La3YAu4Sn4 (C2/m)

La3YAu4Sn4 was modelled from LaAuGe (P63/mmc) by replacing 25% of the La by Y in an ordered pattern, then replacing Ge by Sn.

The DFT code relaxed the cell in r2SCAN, with the DFT code's soft PAW datasets, plane waves to 500 eV, Gaussian smearing of 0.1 eV. A copy was also relaxed with the hybrid HSE06 and PBEsol.

Computing times, on virtual CPUs of a shared AMD EPYC server
Method | k-points | One run
r2SCAN | 8×5×8 | 2.4 min on 2 CPUs
PBEsol | 8×5×8 | 2 min on 2 CPUs
r2SCAN+SOC | 8×5×8 | 2 min on 8 CPUs
HSE06 | 8×5×8 | 1.8 min on 16 CPUs
One run is the wall time to compute the 12-atom cell from scratch, at fixed geometry with those k-points, plus any analysis of its bands, orbitals and charges, which differs between methods.

A machine-learned potential finds that this structure, once disturbed, distorts and gains at least 39 meV per atom. HSE06 tends to make a metal's bands too wide and its moments too large, so a GGA is often nearer to measurement. The density of states is a broadened average over interpolated bands, and can be 20% or more from the value at the Fermi level itself.

The crystal is monoclinic (C2/m). Its primitive cell in extended XYZ format, in Å:
12
Lattice="-2.3436 4.0593 0 -7.0484 -4.0694 0.0078 2.3453 4.0603 8.224" pbc="T T T"
Sn 0.017 2.716 6.101
Sn -4.709 2.693 6.151
Sn -7.063 1.334 2.131
Sn -2.337 1.357 2.08
Y 0 0 0
La -4.696 -0.005 0.004
La -2.334 4.065 4.093
La -4.713 -0.015 4.139
Au -7.063 -1.371 1.761
Au -4.69 2.705 1.882
Au 0.016 5.422 6.471
Au -2.357 1.346 6.349

Formation energy (eV/atom): r2SCAN gives −0.913, HSE06 gives −0.914, PBEsol gives −0.849
Volume per atom (Å³): r2SCAN gives 26.16, HSE06 gives 25.98, PBEsol gives 24.98
Density of states within 0.4 eV of E_F (states/eV per atom): r2SCAN gives 0.41, HSE06 gives 0.33, PBEsol gives 0.50

It has no band gap in r2SCAN. It has none in HSE06 either.

At 0 K, the machine-learned potential PET-OMat-S finds it unstable, with imaginary vibration at the zone centre (down to 50i cm⁻¹).